Relaxed structures: GeO2

A uniaxial stress strained GeO2 along [100]. Positive strain is tensile. The atoms and the rest of the lattice relaxed, so that the only stress is the imposed one.

GeO2 (Pna21), relaxed in ωB97X (VASP):
{"group": "Pna2_1", "cell": {"a": 5.202, "b": 7.162, "c": 5.119}, "sites": [["Ge", "4a", 0.0636, 0.1247, 0.0004], ["O", "4a", 0.0262, 0.0747, 0.3308], ["O", "4a", 0.1195, 0.6788, 0.4257]]}

GeO2 (Pna21), -1% uniaxial strain along [100], relaxed in r2SCAN (our DFT code) (doubtful: two programs disagree under PBEsol):
{"group": "Pna2_1", "cell": {"a": 5.095, "b": 7.14, "c": 5.054}, "sites": [["Ge", "4a", 0.0696, 0.124, 0.9994], ["O", "4a", 0.0288, 0.0791, 0.3368], ["O", "4a", 0.1045, 0.6725, 0.4207]]}

GeO2 (Pna21), -1% uniaxial strain along [100], relaxed in PBEsol (our DFT code) (doubtful: two programs disagree under PBEsol):
{"group": "Pna2_1", "cell": {"a": 5.11, "b": 7.191, "c": 5.053}, "sites": [["Ge", "4a", 0.0672, 0.1242, 0.9992], ["O", "4a", 0.0285, 0.0809, 0.3395], ["O", "4a", 0.106, 0.6723, 0.4183]]}

GeO2 (Pna21), -1% uniaxial strain along [100], relaxed in r2SCAN+rVV10 (our DFT code):
{"group": "Pna2_1", "cell": {"a": 5.016, "b": 7.027, "c": 4.976}, "sites": [["Ge", "4a", 0.0797, 0.1233, 0.9987], ["O", "4a", 0.0314, 0.0837, 0.3422], ["O", "4a", 0.0881, 0.666, 0.416]]}

GeO2 (Pna21), -1% uniaxial strain along [100], relaxed in HSE06 (our DFT code):
{"group": "Pna2_1", "cell": {"a": 5.185, "b": 7.244, "c": 5.134}, "sites": [["Ge", "4a", 0.0597, 0.1245, 0.0003], ["O", "4a", 0.0252, 0.0737, 0.3302], ["O", "4a", 0.1225, 0.6804, 0.4264]]}

GeO2 (Pna21), -1% uniaxial strain along [100], relaxed in LDA (CP2K):
{"group": "Pna2_1", "cell": {"a": 4.976, "b": 7.009, "c": 4.943}, "sites": [["Ge", "4a", 0.0748, 0.1236, 0.9988], ["O", "4a", 0.0305, 0.0817, 0.3405], ["O", "4a", 0.0947, 0.6687, 0.4177]]}

GeO2 (Pna21), -0.5% uniaxial strain along [100], relaxed in r2SCAN (our DFT code) (doubtful: two programs disagree under PBEsol):
{"group": "Pna2_1", "cell": {"a": 5.121, "b": 7.128, "c": 5.053}, "sites": [["Ge", "4a", 0.0682, 0.1243, 0.9996], ["O", "4a", 0.0288, 0.0795, 0.3372], ["O", "4a", 0.1077, 0.6732, 0.4201]]}

GeO2 (Pna21), -0.5% uniaxial strain along [100], relaxed in PBEsol (our DFT code) (doubtful: two programs disagree under PBEsol):
{"group": "Pna2_1", "cell": {"a": 5.136, "b": 7.179, "c": 5.052}, "sites": [["Ge", "4a", 0.0658, 0.1246, 0.9994], ["O", "4a", 0.0284, 0.0813, 0.3399], ["O", "4a", 0.1093, 0.673, 0.4177]]}

GeO2 (Pna21), -0.5% uniaxial strain along [100], relaxed in r2SCAN+rVV10 (our DFT code):
{"group": "Pna2_1", "cell": {"a": 5.041, "b": 7.013, "c": 4.976}, "sites": [["Ge", "4a", 0.0784, 0.1236, 0.9988], ["O", "4a", 0.0316, 0.084, 0.3426], ["O", "4a", 0.0913, 0.6665, 0.4155]]}

GeO2 (Pna21), -0.5% uniaxial strain along [100], relaxed in HSE06 (our DFT code):
{"group": "Pna2_1", "cell": {"a": 5.211, "b": 7.234, "c": 5.133}, "sites": [["Ge", "4a", 0.0582, 0.1248, 0.0005], ["O", "4a", 0.025, 0.0742, 0.3306], ["O", "4a", 0.126, 0.6815, 0.4258]]}

GeO2 (Pna21), -0.5% uniaxial strain along [100], relaxed in LDA (CP2K):
{"group": "Pna2_1", "cell": {"a": 5.001, "b": 6.997, "c": 4.941}, "sites": [["Ge", "4a", 0.0734, 0.1239, 0.999], ["O", "4a", 0.0304, 0.0822, 0.341], ["O", "4a", 0.098, 0.6694, 0.417]]}

GeO2 (Pna21), +0.5% uniaxial strain along [100], relaxed in r2SCAN (our DFT code) (doubtful: two programs disagree under PBEsol):
{"group": "Pna2_1", "cell": {"a": 5.172, "b": 7.106, "c": 5.05}, "sites": [["Ge", "4a", 0.0653, 0.125, 0.9999], ["O", "4a", 0.0286, 0.0804, 0.338], ["O", "4a", 0.1144, 0.6748, 0.4189]]}

GeO2 (Pna21), +0.5% uniaxial strain along [100], relaxed in PBEsol (our DFT code) (doubtful: two programs disagree under PBEsol):
{"group": "Pna2_1", "cell": {"a": 5.187, "b": 7.157, "c": 5.049}, "sites": [["Ge", "4a", 0.0629, 0.1252, 0.9997], ["O", "4a", 0.0281, 0.0821, 0.3407], ["O", "4a", 0.116, 0.6747, 0.4165]]}

GeO2 (Pna21), +0.5% uniaxial strain along [100], relaxed in r2SCAN+rVV10 (our DFT code):
{"group": "Pna2_1", "cell": {"a": 5.091, "b": 6.987, "c": 4.975}, "sites": [["Ge", "4a", 0.0756, 0.1244, 0.9991], ["O", "4a", 0.0319, 0.0848, 0.3433], ["O", "4a", 0.0977, 0.6677, 0.4144]]}

GeO2 (Pna21), +0.5% uniaxial strain along [100], relaxed in HSE06 (our DFT code):
{"group": "Pna2_1", "cell": {"a": 5.263, "b": 7.214, "c": 5.129}, "sites": [["Ge", "4a", 0.0552, 0.1254, 0.0008], ["O", "4a", 0.0243, 0.0751, 0.3315], ["O", "4a", 0.1329, 0.6835, 0.4245]]}

GeO2 (Pna21), +0.5% uniaxial strain along [100], relaxed in LDA (CP2K):
{"group": "Pna2_1", "cell": {"a": 5.051, "b": 6.974, "c": 4.937}, "sites": [["Ge", "4a", 0.0705, 0.1247, 0.9993], ["O", "4a", 0.0304, 0.0831, 0.342], ["O", "4a", 0.1047, 0.6708, 0.4156]]}

GeO2 (Pna21), +1% uniaxial strain along [100], relaxed in r2SCAN (our DFT code) (doubtful: two programs disagree under PBEsol):
{"group": "Pna2_1", "cell": {"a": 5.198, "b": 7.095, "c": 5.049}, "sites": [["Ge", "4a", 0.0638, 0.1253, 0.0001], ["O", "4a", 0.0285, 0.0808, 0.3384], ["O", "4a", 0.1178, 0.6757, 0.4183]]}

GeO2 (Pna21), +1% uniaxial strain along [100], relaxed in PBEsol (our DFT code) (doubtful: two programs disagree under PBEsol):
{"group": "Pna2_1", "cell": {"a": 5.213, "b": 7.146, "c": 5.049}, "sites": [["Ge", "4a", 0.0615, 0.1256, 0.9999], ["O", "4a", 0.0279, 0.0826, 0.3411], ["O", "4a", 0.1193, 0.6756, 0.4159]]}

GeO2 (Pna21), +1% uniaxial strain along [100], relaxed in LDA (VASP):
{"group": "Pna2_1", "cell": {"a": 5.092, "b": 7.039, "c": 4.948}, "sites": [["Ge", "4a", 0.0735, 0.1248, 0.9987], ["O", "4a", 0.0305, 0.0841, 0.3442], ["O", "4a", 0.1005, 0.6695, 0.414]]}

GeO2 (Pna21), +1% uniaxial strain along [100], relaxed in r2SCAN+rVV10 (our DFT code):
{"group": "Pna2_1", "cell": {"a": 5.117, "b": 6.975, "c": 4.975}, "sites": [["Ge", "4a", 0.0741, 0.1247, 0.9993], ["O", "4a", 0.0321, 0.0851, 0.3436], ["O", "4a", 0.101, 0.6684, 0.414]]}

GeO2 (Pna21), +1% uniaxial strain along [100], relaxed in HSE06 (our DFT code):
{"group": "Pna2_1", "cell": {"a": 5.289, "b": 7.196, "c": 5.124}, "sites": [["Ge", "4a", 0.0541, 0.1257, 0.001], ["O", "4a", 0.0241, 0.0758, 0.3322], ["O", "4a", 0.1359, 0.6845, 0.4237]]}

GeO2 (Pna21), +1% uniaxial strain along [100], relaxed in ωB97X (VASP):
{"group": "Pna2_1", "cell": {"a": 5.256, "b": 7.139, "c": 5.115}, "sites": [["Ge", "4a", 0.0607, 0.1253, 0.0007], ["O", "4a", 0.0257, 0.0758, 0.3318], ["O", "4a", 0.1265, 0.681, 0.4243]]}

GeO2 (Pna21), +1% uniaxial strain along [100], other dimensions held, relaxed in r2SCAN (our DFT code) (doubtful: two programs disagree under PBEsol):
{"group": "Pna2_1", "cell": {"a": 5.198, "b": 7.116, "c": 5.052}, "sites": [["Ge", "4a", 0.0633, 0.1253, 0.0001], ["O", "4a", 0.0281, 0.0803, 0.3381], ["O", "4a", 0.1184, 0.6763, 0.4188]]}

GeO2 (Pna21), +1% uniaxial strain along [100], other dimensions held, relaxed in PBEsol (our DFT code) (doubtful: two programs disagree under PBEsol):
{"group": "Pna2_1", "cell": {"a": 5.213, "b": 7.168, "c": 5.05}, "sites": [["Ge", "4a", 0.0609, 0.1256, 0.9999], ["O", "4a", 0.0275, 0.082, 0.3407], ["O", "4a", 0.1199, 0.6761, 0.4163]]}

GeO2 (Pna21), +1% uniaxial strain along [100], other dimensions held, relaxed in r2SCAN+rVV10 (our DFT code):
{"group": "Pna2_1", "cell": {"a": 5.117, "b": 7.0, "c": 4.975}, "sites": [["Ge", "4a", 0.0735, 0.1248, 0.9992], ["O", "4a", 0.0316, 0.0845, 0.3434], ["O", "4a", 0.1016, 0.669, 0.4143]]}

GeO2 (Pna21), +1% uniaxial strain along [100], other dimensions held, relaxed in HSE06 (our DFT code):
{"group": "Pna2_1", "cell": {"a": 5.289, "b": 7.221, "c": 5.13}, "sites": [["Ge", "4a", 0.0535, 0.1256, 0.001], ["O", "4a", 0.0236, 0.0751, 0.3315], ["O", "4a", 0.1366, 0.6851, 0.4244]]}

GeO2 (Pna21), +1% uniaxial strain along [100], other dimensions held, relaxed in LDA (CP2K):
{"group": "Pna2_1", "cell": {"a": 5.076, "b": 6.985, "c": 4.938}, "sites": [["Ge", "4a", 0.0685, 0.125, 0.9995], ["O", "4a", 0.0298, 0.083, 0.342], ["O", "4a", 0.1086, 0.6722, 0.4154]]}
